Relaxed structures: SrCuSF

A uniaxial stress strained SrCuSF along [001]. Positive strain is tensile. The atoms and the rest of the lattice relaxed, so that the only stress is the imposed one.

SrCuSF (P4/nmm), relaxed in PBEsol+D3(BJ) (GPAW):
{"group": "P4/nmm", "origin": 2, "cell": {"a": 3.862, "c": 8.44}, "sites": [["Cu", "2a", 0.25, 0.75, 0], ["F", "2b", 0.25, 0.75, 0.5], ["S", "2c", 0.25, 0.25, 0.1634], ["Sr", "2c", 0.25, 0.25, 0.6719]]}

SrCuSF (P4/nmm), relaxed in MS2 (VASP):
{"group": "P4/nmm", "origin": 2, "cell": {"a": 3.926, "c": 8.628}, "sites": [["Cu", "2a", 0.25, 0.75, 0], ["F", "2b", 0.25, 0.75, 0.5], ["S", "2c", 0.25, 0.25, 0.1605], ["Sr", "2c", 0.25, 0.25, 0.671]]}

SrCuSF (P4/nmm), -1.2% uniaxial strain along [001], relaxed in HSE06 (VASP):
{"group": "P4/nmm", "origin": 2, "cell": {"a": 3.972, "c": 8.584}, "sites": [["Cu", "2a", 0.25, 0.75, 0], ["F", "2b", 0.25, 0.75, 0.5], ["S", "2c", 0.25, 0.25, 0.162], ["Sr", "2c", 0.25, 0.25, 0.669]]}

SrCuSF (P4/nmm), -1.2% uniaxial strain along [001], relaxed in PBEsol (VASP):
{"group": "P4/nmm", "origin": 2, "cell": {"a": 3.919, "c": 8.458}, "sites": [["Cu", "2a", 0.25, 0.75, 0], ["F", "2b", 0.25, 0.75, 0.5], ["S", "2c", 0.25, 0.25, 0.1605], ["Sr", "2c", 0.25, 0.25, 0.6715]]}

SrCuSF (P4/nmm), -1.2% uniaxial strain along [001], relaxed in r2SCAN (VASP):
{"group": "P4/nmm", "origin": 2, "cell": {"a": 3.953, "c": 8.564}, "sites": [["Cu", "2a", 0.25, 0.75, 0], ["F", "2b", 0.25, 0.75, 0.5], ["S", "2c", 0.25, 0.25, 0.1604], ["Sr", "2c", 0.25, 0.25, 0.67]]}

SrCuSF (P4/nmm), -2.4% uniaxial strain along [001], relaxed in HSE06 (VASP):
{"group": "P4/nmm", "origin": 2, "cell": {"a": 3.989, "c": 8.48}, "sites": [["Cu", "2a", 0.25, 0.75, 0], ["F", "2b", 0.25, 0.75, 0.5], ["S", "2c", 0.25, 0.25, 0.1621], ["Sr", "2c", 0.25, 0.25, 0.6693]]}

SrCuSF (P4/nmm), -2.4% uniaxial strain along [001], relaxed in PBEsol (VASP):
{"group": "P4/nmm", "origin": 2, "cell": {"a": 3.934, "c": 8.355}, "sites": [["Cu", "2a", 0.25, 0.75, 0], ["F", "2b", 0.25, 0.75, 0.5], ["S", "2c", 0.25, 0.25, 0.1609], ["Sr", "2c", 0.25, 0.25, 0.6718]]}

SrCuSF (P4/nmm), -2.4% uniaxial strain along [001], relaxed in r2SCAN (VASP):
{"group": "P4/nmm", "origin": 2, "cell": {"a": 3.968, "c": 8.46}, "sites": [["Cu", "2a", 0.25, 0.75, 0], ["F", "2b", 0.25, 0.75, 0.5], ["S", "2c", 0.25, 0.25, 0.1607], ["Sr", "2c", 0.25, 0.25, 0.6702]]}

SrCuSF (P4/nmm), -3.6% uniaxial strain along [001], relaxed in HSE06 (VASP):
{"group": "P4/nmm", "origin": 2, "cell": {"a": 4.003, "c": 8.376}, "sites": [["Cu", "2a", 0.25, 0.75, 0], ["F", "2b", 0.25, 0.75, 0.5], ["S", "2c", 0.25, 0.25, 0.1623], ["Sr", "2c", 0.25, 0.25, 0.6696]]}

SrCuSF (P4/nmm), -3.6% uniaxial strain along [001], relaxed in PBEsol (VASP):
{"group": "P4/nmm", "origin": 2, "cell": {"a": 3.95, "c": 8.253}, "sites": [["Cu", "2a", 0.25, 0.75, 0], ["F", "2b", 0.25, 0.75, 0.5], ["S", "2c", 0.25, 0.25, 0.1612], ["Sr", "2c", 0.25, 0.25, 0.6721]]}

SrCuSF (P4/nmm), -3.6% uniaxial strain along [001], relaxed in r2SCAN (VASP):
{"group": "P4/nmm", "origin": 2, "cell": {"a": 3.984, "c": 8.356}, "sites": [["Cu", "2a", 0.25, 0.75, 0], ["F", "2b", 0.25, 0.75, 0.5], ["S", "2c", 0.25, 0.25, 0.161], ["Sr", "2c", 0.25, 0.25, 0.6705]]}

SrCuSF (P4/nmm), -3.6% uniaxial strain along [001], relaxed in PBEsol+D3(BJ) (GPAW):
{"group": "P4/nmm", "origin": 2, "cell": {"a": 3.908, "c": 8.137}, "sites": [["Cu", "2a", 0.25, 0.75, 0], ["F", "2b", 0.25, 0.75, 0.5], ["S", "2c", 0.25, 0.25, 0.1645], ["Sr", "2c", 0.25, 0.25, 0.6727]]}

SrCuSF (P4/nmm), -3.6% uniaxial strain along [001], relaxed in MS2 (VASP):
{"group": "P4/nmm", "origin": 2, "cell": {"a": 3.973, "c": 8.318}, "sites": [["Cu", "2a", 0.25, 0.75, 0], ["F", "2b", 0.25, 0.75, 0.5], ["S", "2c", 0.25, 0.25, 0.1613], ["Sr", "2c", 0.25, 0.25, 0.6719]]}

SrCuSF (P4/nmm), -3.6% uniaxial strain along [001], other dimensions held, relaxed in HSE06 (VASP):
{"group": "P4/nmm", "origin": 2, "cell": {"a": 3.96, "c": 8.376}, "sites": [["Cu", "2a", 0.25, 0.75, 0], ["F", "2b", 0.25, 0.75, 0.5], ["S", "2c", 0.25, 0.25, 0.1634], ["Sr", "2c", 0.25, 0.25, 0.6703]]}

SrCuSF (P4/nmm), -3.6% uniaxial strain along [001], other dimensions held, relaxed in PBEsol (VASP):
{"group": "P4/nmm", "origin": 2, "cell": {"a": 3.904, "c": 8.253}, "sites": [["Cu", "2a", 0.25, 0.75, 0], ["F", "2b", 0.25, 0.75, 0.5], ["S", "2c", 0.25, 0.25, 0.1626], ["Sr", "2c", 0.25, 0.25, 0.6728]]}

SrCuSF (P4/nmm), -3.6% uniaxial strain along [001], other dimensions held, relaxed in r2SCAN (VASP):
{"group": "P4/nmm", "origin": 2, "cell": {"a": 3.939, "c": 8.356}, "sites": [["Cu", "2a", 0.25, 0.75, 0], ["F", "2b", 0.25, 0.75, 0.5], ["S", "2c", 0.25, 0.25, 0.1622], ["Sr", "2c", 0.25, 0.25, 0.6712]]}
